Relaxed structures: TiTaAl6

One point defect at a time was put into TiTaAl6: Al vacancy (site 3 of 3); Ta vacancy; N interstitial. The perfect cell has 32 atoms. Its lattice was held, and the atoms relaxed.

TiTaAl6 (Cmmm), relaxed in LDA (VASP):
{"group": "Cmmm", "cell": {"a": 5.36, "b": 8.499, "c": 5.362}, "sites": [["Al", "2b", 0, 0.5, 0], ["Al", "2d", 0, 0, 0.5], ["Al", "8m", 0.25, 0.25, 0.2512], ["Ta", "2a", 0, 0, 0], ["Ti", "2c", 0, 0.5, 0.5]]}

A neutral Al vacancy (site 3 of 3) in TiTaAl6 (Cmmm), 32-atom cell, relaxed in LDA (VASP):
{"group": "Fmmm", "cell": {"a": 10.72, "b": 10.725, "c": 16.998}, "sites": [["Al", "4a", 0, 0, 0], ["Al", "8c", 0, 0.25, 0.25], ["Al", "8d", 0.25, 0, 0.25], ["Al", "8e", 0.25, 0.25, 0], ["Al", "32p", 0.1233, 0.1237, 0.3777], ["Al", "32p", 0.1255, 0.125, 0.1251], ["Ta", "8f", 0.25, 0.25, 0.25], ["Ta", "8h", 0, 0.2453, 0], ["Ti", "8g", 0.2479, 0, 0], ["Ti", "8i", 0, 0, 0.2514]]}

A neutral Ta vacancy in TiTaAl6 (Cmmm), 32-atom cell, relaxed in LDA (VASP):
{"group": "Fmmm", "cell": {"a": 10.72, "b": 10.725, "c": 16.998}, "sites": [["Al", "8f", 0.25, 0.25, 0.25], ["Al", "8g", 0.2387, 0, 0], ["Al", "8h", 0, 0.2381, 0], ["Al", "8i", 0, 0, 0.2465], ["Al", "32p", 0.1238, 0.1242, 0.3757], ["Al", "32p", 0.1281, 0.1289, 0.126], ["Ta", "4b", 0, 0, 0.5], ["Ta", "8d", 0.25, 0, 0.25], ["Ti", "8c", 0, 0.25, 0.25], ["Ti", "8e", 0.25, 0.25, 0]]}

A neutral N interstitial in TiTaAl6 (Cmmm), 32-atom cell, relaxed in LDA (VASP):
{"group": "Fmm2", "cell": {"a": 10.72, "b": 10.725, "c": 16.998}, "sites": [["Al", "4a", 0, 0, 0.2474], ["Al", "4a", 0, 0, 0.7544], ["Al", "8b", 0.25, 0.25, 0.2567], ["Al", "8c", 0, 0.2474, 0.5008], ["Al", "8d", 0.2474, 0, 0.5013], ["Al", "16e", 0.1237, 0.123, 0.6283], ["Al", "16e", 0.1241, 0.1235, 0.3778], ["Al", "16e", 0.1263, 0.1256, 0.8772], ["Al", "16e", 0.129, 0.1291, 0.1316], ["N", "4a", 0, 0, 0.1136], ["Ta", "8b", 0.25, 0.25, 0.0052], ["Ta", "8c", 0, 0.2486, 0.7541], ["Ti", "4a", 0, 0, 0.0002], ["Ti", "4a", 0, 0, 0.5034], ["Ti", "8d", 0.2482, 0, 0.7545]]}
